Relaxed structures: Sn3GeO8

In Sn3GeO8, one Sn atom in 6 (site 2 of 2) was replaced by Ga or In. All runs used one cell of 24 atoms, in which the atoms and the lattice relaxed.

Ga substituting for Sn (site 2 of 2) in Sn3GeO8 (Cmmm), 1 in 6, relaxed in PBEsol (VASP):
{"group": "Immm", "cell": {"a": 6.583, "b": 6.608, "c": 12.456}, "sites": [["Ga", "2c", 0, 0, 0.5], ["Ge", "4i", 0, 0, 0.2545], ["O", "4e", 0.1941, 0.5, 0.5], ["O", "4f", 0.2013, 0.5, 0], ["O", "8l", 0, 0.1859, 0.3704], ["O", "8l", 0, 0.1872, 0.1348], ["O", "8m", 0.2085, 0.5, 0.249], ["Sn", "2a", 0, 0, 0], ["Sn", "4j", 0, 0.5, 0.1252], ["Sn", "4j", 0, 0.5, 0.3721]]}
